Relaxed structures: Zr4TiO10

In Zr4TiO10, every Ti atom was replaced by Si, Ge or Hf. Each began in the structure of Zr4TiO10, and the atoms and the lattice relaxed within its symmetry.

Zr4HfO10 (R-3m), unstable to distortion according to a learned potential, relaxed in PBEsol:
{"group": "R-3m", "cell": {"a": 3.578, "c": 43.824}, "sites": [["Hf", "3a", 0, 0, 0], ["O", "6c", 0, 0, 0.0497], ["O", "6c", 0, 0, 0.15], ["O", "6c", 0, 0, 0.2502], ["O", "6c", 0, 0, 0.3498], ["O", "6c", 0, 0, 0.4499], ["Zr", "6c", 0, 0, 0.2001], ["Zr", "6c", 0, 0, 0.3998]]}

Zr4SiO10 (R-3m), held on the lattice of Zr4TiO10, relaxed in PBEsol:
{"group": "R-3m", "cell": {"a": 3.558, "c": 43.017}, "sites": [["O", "6c", 0, 0, 0.0414], ["O", "6c", 0, 0, 0.1497], ["O", "6c", 0, 0, 0.2552], ["O", "6c", 0, 0, 0.3449], ["O", "6c", 0, 0, 0.4475], ["Si", "3a", 0, 0, 0], ["Zr", "6c", 0, 0, 0.2014], ["Zr", "6c", 0, 0, 0.3937]]}
